Relaxed structures: Li2F

Films of Li2F with (11-20) faces were cut to different thicknesses. Each has the bulk's composition, and bare surfaces. The in-plane lattice was held at the bulk's, and all atoms relaxed.

Li2F (P-3m1), relaxed in PBEsol (SIESTA):
{"group": "P-3m1", "cell": {"a": 2.867, "c": 5.035}, "sites": [["F", "1a", 0, 0, 0], ["Li", "2d", "1/3", "2/3", 0.7652]]}

The (11-20) surface of Li2F (P-3m1), 4.3 Å film, relaxed in PBE (Quantum ESPRESSO):
9
Lattice="5.0683 0 0 0 5.0114 0 0 0 15.887" pbc="T T F"
Li 1.19 1.132 6.514
Li 3.879 3.879 6.514
F 0 2.506 6.603
F 0 0 7.943
Li 3.99 1.547 7.943
Li 1.078 3.464 7.943
F 0 2.506 9.284
Li 1.19 1.132 9.373
Li 3.879 3.879 9.373

The (11-20) surface of Li2F (P-3m1), 4.3 Å film, relaxed in PBEsol (SIESTA):
9
Lattice="5.0355 0 0 0 4.9664 0 0 0 15.887" pbc="T T F"
Li 1.199 1.082 6.52
Li 3.836 3.884 6.52
F 0 2.483 6.61
F 0 0 7.943
Li 3.938 1.55 7.943
Li 1.098 3.417 7.943
F 0 2.483 9.277
Li 1.199 1.082 9.367
Li 3.836 3.884 9.367

The (11-20) surface of Li2F (P-3m1), 5.8 Å film, relaxed in PBE (Quantum ESPRESSO):
12
Lattice="5.0683 0 0 0 5.0114 0 0 0 17.3305" pbc="T T F"
Li 1.144 1.089 6.54
Li 3.924 3.923 6.54
F 0 2.506 6.724
F 0 0 7.684
Li 3.886 1.484 7.8
Li 1.182 3.528 7.8
Li 1.182 1.022 9.531
Li 3.886 3.989 9.531
F 0 2.506 9.646
F 0 0 10.607
Li 3.924 1.417 10.791
Li 1.144 3.594 10.791

The (11-20) surface of Li2F (P-3m1), 5.8 Å film, relaxed in PBEsol (SIESTA):
12
Lattice="5.0355 0 0 0 4.9664 0 0 0 17.3305" pbc="T T F"
Li 1.173 1.049 6.546
Li 3.862 3.918 6.546
F 0 2.483 6.713
F 0 0 7.819
Li 3.874 1.541 7.899
Li 1.162 3.426 7.899
Li 1.162 0.942 9.432
Li 3.874 4.024 9.432
F 0 2.483 9.511
F 0 0 10.617
Li 3.862 1.434 10.785
Li 1.173 3.532 10.785

The (11-20) surface of Li2F (P-3m1), 7.2 Å film, relaxed in PBE (Quantum ESPRESSO):
15
Lattice="5.0683 0 0 0 5.0114 0 0 0 18.774" pbc="T T F"
Li 1.17 1.093 6.499
Li 3.899 3.918 6.499
F 0 2.506 6.646
F 0 0 7.915
Li 3.945 1.578 7.886
Li 1.123 3.433 7.886
Li 1.17 0.912 9.387
F 0 2.506 9.387
Li 3.898 4.099 9.387
F 0 0 10.859
Li 3.945 1.578 10.888
Li 1.123 3.433 10.888
F 0 2.506 12.128
Li 1.17 1.093 12.275
Li 3.899 3.918 12.275

The (11-20) surface of Li2F (P-3m1), 7.2 Å film, relaxed in PBEsol (SIESTA):
15
Lattice="5.0355 0 0 0 4.9664 0 0 0 18.774" pbc="T T F"
Li 1.182 1.047 6.54
Li 3.853 3.919 6.54
F 0 2.483 6.668
F 0 0 7.933
Li 3.897 1.583 7.918
Li 1.138 3.383 7.918
Li 1.184 0.882 9.387
F 0 2.483 9.387
Li 3.852 4.084 9.387
F 0 0 10.841
Li 3.897 1.583 10.856
Li 1.138 3.383 10.856
F 0 2.483 12.106
Li 1.182 1.047 12.234
Li 3.853 3.919 12.234
